Relaxed structures: LaGa6Al

In LaGa6Al, every Al atom was replaced by Si, Zn or Pd. Each began in the structure of LaGa6Al, and the atoms and the lattice relaxed within its symmetry.

LaGa6Al (P4/mmm), relaxed in WC (GPAW):
{"group": "P4/mmm", "cell": {"a": 4.671, "c": 7.315}, "sites": [["Al", "1b", 0, 0, 0.5], ["Ga", "2h", 0.5, 0.5, 0.1663], ["Ga", "4i", 0, 0.5, 0.3211], ["La", "1a", 0, 0, 0]]}

LaGa6Al (P4/mmm), relaxed in BEEF-vdW (VASP):
{"group": "P4/mmm", "cell": {"a": 4.739, "c": 7.437}, "sites": [["Al", "1b", 0, 0, 0.5], ["Ga", "2h", 0.5, 0.5, 0.1658], ["Ga", "4i", 0, 0.5, 0.3221], ["La", "1a", 0, 0, 0]]}

LaGa6Al (P4/mmm), relaxed in r2SCAN+SOC (our DFT code):
{"group": "P4/mmm", "cell": {"a": 4.67, "c": 7.326}, "sites": [["Al", "1b", 0, 0, 0.5], ["Ga", "2h", 0.5, 0.5, 0.1665], ["Ga", "4i", 0, 0.5, 0.3233], ["La", "1a", 0, 0, 0]]}

LaGa6Al (P4/mmm), relaxed in HISS (our DFT code):
{"group": "P4/mmm", "cell": {"a": 4.673, "c": 7.323}, "sites": [["Al", "1b", 0, 0, 0.5], ["Ga", "2h", 0.5, 0.5, 0.1672], ["Ga", "4i", 0, 0.5, 0.3246], ["La", "1a", 0, 0, 0]]}

LaGa6Al (P4/mmm), relaxed in optB88-vdW (CP2K):
{"group": "P4/mmm", "cell": {"a": 4.771, "c": 7.381}, "sites": [["Al", "1b", 0, 0, 0.5], ["Ga", "2h", 0.5, 0.5, 0.1677], ["Ga", "4i", 0, 0.5, 0.3207], ["La", "1a", 0, 0, 0]]}

LaGa6Si (P4/mmm), relaxed in PBEsol (our DFT code):
{"group": "P4/mmm", "cell": {"a": 4.646, "c": 7.162}, "sites": [["Ga", "2h", 0.5, 0.5, 0.1696], ["Ga", "4i", 0, 0.5, 0.322], ["La", "1a", 0, 0, 0], ["Si", "1b", 0, 0, 0.5]]}

LaGa6Si (P4/mmm), relaxed in BEEF-vdW (VASP):
{"group": "P4/mmm", "cell": {"a": 4.745, "c": 7.316}, "sites": [["Ga", "2h", 0.5, 0.5, 0.1693], ["Ga", "4i", 0, 0.5, 0.3223], ["La", "1a", 0, 0, 0], ["Si", "1b", 0, 0, 0.5]]}

LaGa6Si (P4/mmm), relaxed in r2SCAN+SOC (our DFT code):
{"group": "P4/mmm", "cell": {"a": 4.674, "c": 7.221}, "sites": [["Ga", "2h", 0.5, 0.5, 0.1697], ["Ga", "4i", 0, 0.5, 0.3237], ["La", "1a", 0, 0, 0], ["Si", "1b", 0, 0, 0.5]]}

LaGa6Si (P4/mmm), relaxed in HISS (our DFT code):
{"group": "P4/mmm", "cell": {"a": 4.654, "c": 7.247}, "sites": [["Ga", "2h", 0.5, 0.5, 0.169], ["Ga", "4i", 0, 0.5, 0.3257], ["La", "1a", 0, 0, 0], ["Si", "1b", 0, 0, 0.5]]}

LaGa6Si (P4/mmm), relaxed in HSE06 (our DFT code):
{"group": "P4/mmm", "cell": {"a": 4.68, "c": 7.277}, "sites": [["Ga", "2h", 0.5, 0.5, 0.169], ["Ga", "4i", 0, 0.5, 0.3247], ["La", "1a", 0, 0, 0], ["Si", "1b", 0, 0, 0.5]]}

LaGa6Si (P4/mmm), relaxed in optB88-vdW (CP2K):
{"group": "P4/mmm", "cell": {"a": 4.787, "c": 7.269}, "sites": [["Ga", "2h", 0.5, 0.5, 0.1698], ["Ga", "4i", 0, 0.5, 0.3204], ["La", "1a", 0, 0, 0], ["Si", "1b", 0, 0, 0.5]]}

LaGa6Zn (P4/mmm), relaxed in PBEsol (our DFT code):
{"group": "P4/mmm", "cell": {"a": 4.513, "c": 7.464}, "sites": [["Ga", "2h", 0.5, 0.5, 0.162], ["Ga", "4i", 0, 0.5, 0.326], ["La", "1a", 0, 0, 0], ["Zn", "1b", 0, 0, 0.5]]}

LaGa6Zn (P4/mmm), relaxed in WC (GPAW):
{"group": "P4/mmm", "cell": {"a": 4.537, "c": 7.498}, "sites": [["Ga", "2h", 0.5, 0.5, 0.162], ["Ga", "4i", 0, 0.5, 0.3258], ["La", "1a", 0, 0, 0], ["Zn", "1b", 0, 0, 0.5]]}

LaGa6Zn (P4/mmm), relaxed in BEEF-vdW (VASP):
{"group": "P4/mmm", "cell": {"a": 4.638, "c": 7.602}, "sites": [["Ga", "2h", 0.5, 0.5, 0.1626], ["Ga", "4i", 0, 0.5, 0.3249], ["La", "1a", 0, 0, 0], ["Zn", "1b", 0, 0, 0.5]]}

LaGa6Zn (P4/mmm), relaxed in r2SCAN+SOC (our DFT code):
{"group": "P4/mmm", "cell": {"a": 4.551, "c": 7.494}, "sites": [["Ga", "2h", 0.5, 0.5, 0.163], ["Ga", "4i", 0, 0.5, 0.3271], ["La", "1a", 0, 0, 0], ["Zn", "1b", 0, 0, 0.5]]}

LaGa6Zn (P4/mmm), relaxed in HISS (our DFT code):
{"group": "P4/mmm", "cell": {"a": 4.56, "c": 7.479}, "sites": [["Ga", "2h", 0.5, 0.5, 0.1631], ["Ga", "4i", 0, 0.5, 0.3274], ["La", "1a", 0, 0, 0], ["Zn", "1b", 0, 0, 0.5]]}

LaGa6Zn (P4/mmm), relaxed in HSE06 (our DFT code):
{"group": "P4/mmm", "cell": {"a": 4.585, "c": 7.516}, "sites": [["Ga", "2h", 0.5, 0.5, 0.163], ["Ga", "4i", 0, 0.5, 0.3268], ["La", "1a", 0, 0, 0], ["Zn", "1b", 0, 0, 0.5]]}

LaGa6Zn (P4/mmm), relaxed in optB88-vdW (CP2K):
{"group": "P4/mmm", "cell": {"a": 4.669, "c": 7.538}, "sites": [["Ga", "2h", 0.5, 0.5, 0.1644], ["Ga", "4i", 0, 0.5, 0.3248], ["La", "1a", 0, 0, 0], ["Zn", "1b", 0, 0, 0.5]]}

LaGa6Pd (P4/mmm), relaxed in BEEF-vdW (VASP):
{"group": "P4/mmm", "cell": {"a": 4.47, "c": 7.97}, "sites": [["Ga", "2h", 0.5, 0.5, 0.1537], ["Ga", "4i", 0, 0.5, 0.3289], ["La", "1a", 0, 0, 0], ["Pd", "1b", 0, 0, 0.5]]}

LaGa6Pd (P4/mmm), relaxed in r2SCAN+SOC (our DFT code):
{"group": "P4/mmm", "cell": {"a": 4.387, "c": 7.876}, "sites": [["Ga", "2h", 0.5, 0.5, 0.1537], ["Ga", "4i", 0, 0.5, 0.33], ["La", "1a", 0, 0, 0], ["Pd", "1b", 0, 0, 0.5]]}

LaGa6Pd (P4/mmm), relaxed in HISS (our DFT code):
{"group": "P4/mmm", "cell": {"a": 4.362, "c": 7.924}, "sites": [["Ga", "2h", 0.5, 0.5, 0.1523], ["Ga", "4i", 0, 0.5, 0.3301], ["La", "1a", 0, 0, 0], ["Pd", "1b", 0, 0, 0.5]]}

LaGa6Pd (P4/mmm), relaxed in HSE06 (our DFT code):
{"group": "P4/mmm", "cell": {"a": 4.378, "c": 7.977}, "sites": [["Ga", "2h", 0.5, 0.5, 0.1518], ["Ga", "4i", 0, 0.5, 0.3301], ["La", "1a", 0, 0, 0], ["Pd", "1b", 0, 0, 0.5]]}

LaGa6Pd (P4/mmm), relaxed in optB88-vdW (CP2K):
{"group": "P4/mmm", "cell": {"a": 4.48, "c": 7.93}, "sites": [["Ga", "2h", 0.5, 0.5, 0.1538], ["Ga", "4i", 0, 0.5, 0.3291], ["La", "1a", 0, 0, 0], ["Pd", "1b", 0, 0, 0.5]]}

LaGa6Si (P4/mmm), held on the lattice of LaGa6Al, relaxed in r2SCAN (our DFT code):
{"group": "P4/mmm", "cell": {"a": 4.67, "c": 7.327}, "sites": [["Ga", "2h", 0.5, 0.5, 0.1685], ["Ga", "4i", 0, 0.5, 0.3244], ["La", "1a", 0, 0, 0], ["Si", "1b", 0, 0, 0.5]]}

LaGa6Si (P4/mmm), held on the lattice of LaGa6Al, relaxed in PBEsol (our DFT code):
{"group": "P4/mmm", "cell": {"a": 4.642, "c": 7.279}, "sites": [["Ga", "2h", 0.5, 0.5, 0.1682], ["Ga", "4i", 0, 0.5, 0.3228], ["La", "1a", 0, 0, 0], ["Si", "1b", 0, 0, 0.5]]}

LaGa6Si (P4/mmm), held on the lattice of LaGa6Al, relaxed in BEEF-vdW (VASP):
{"group": "P4/mmm", "cell": {"a": 4.739, "c": 7.437}, "sites": [["Ga", "2h", 0.5, 0.5, 0.1676], ["Ga", "4i", 0, 0.5, 0.323], ["La", "1a", 0, 0, 0], ["Si", "1b", 0, 0, 0.5]]}

LaGa6Si (P4/mmm), held on the lattice of LaGa6Al, relaxed in r2SCAN+SOC (our DFT code):
{"group": "P4/mmm", "cell": {"a": 4.67, "c": 7.325}, "sites": [["Ga", "2h", 0.5, 0.5, 0.1686], ["Ga", "4i", 0, 0.5, 0.3243], ["La", "1a", 0, 0, 0], ["Si", "1b", 0, 0, 0.5]]}

LaGa6Si (P4/mmm), held on the lattice of LaGa6Al, relaxed in HISS (our DFT code):
{"group": "P4/mmm", "cell": {"a": 4.675, "c": 7.317}, "sites": [["Ga", "2h", 0.5, 0.5, 0.1687], ["Ga", "4i", 0, 0.5, 0.3261], ["La", "1a", 0, 0, 0], ["Si", "1b", 0, 0, 0.5]]}

LaGa6Si (P4/mmm), held on the lattice of LaGa6Al, relaxed in HSE06 (our DFT code):
{"group": "P4/mmm", "cell": {"a": 4.698, "c": 7.35}, "sites": [["Ga", "2h", 0.5, 0.5, 0.1686], ["Ga", "4i", 0, 0.5, 0.3252], ["La", "1a", 0, 0, 0], ["Si", "1b", 0, 0, 0.5]]}

LaGa6Si (P4/mmm), held on the lattice of LaGa6Al, relaxed in optB88-vdW (CP2K):
{"group": "P4/mmm", "cell": {"a": 4.772, "c": 7.381}, "sites": [["Ga", "2h", 0.5, 0.5, 0.1691], ["Ga", "4i", 0, 0.5, 0.3215], ["La", "1a", 0, 0, 0], ["Si", "1b", 0, 0, 0.5]]}
